Relaxed structures: CeFeSi

Films of CeFeSi with (100) faces were cut to different thicknesses. Each has the bulk's composition, and bare surfaces. Indices refer to the conventional cell of the ordered crystal (P4/nmm). The in-plane lattice was held at the bulk's, and all atoms relaxed.

CeFeSi (P4/nmm), spin-polarized, relaxed in PBEsol (GPAW):
{"group": "P4/nmm", "origin": 2, "cell": {"a": 4.004, "c": 6.582}, "sites": [["Ce", "2c", 0.25, 0.25, 0.3128], ["Fe", "2a", 0.25, 0.75, 0], ["Si", "2c", 0.25, 0.25, 0.8194]]}

The (100) surface of CeFeSi (P4/nmm), 4.0 Å film, spin-polarized, relaxed in PBEsol (GPAW):
6
Lattice="4.0042 0 0 0 6.5805 0 0 0 14.9962" pbc="T T F"
Si 2.002 1.367 6.392
Ce 2.002 4.803 6.558
Fe 0 0.389 6.819
Fe 2.002 6.192 8.177
Ce 0 1.778 8.438
Si 0 5.214 8.604
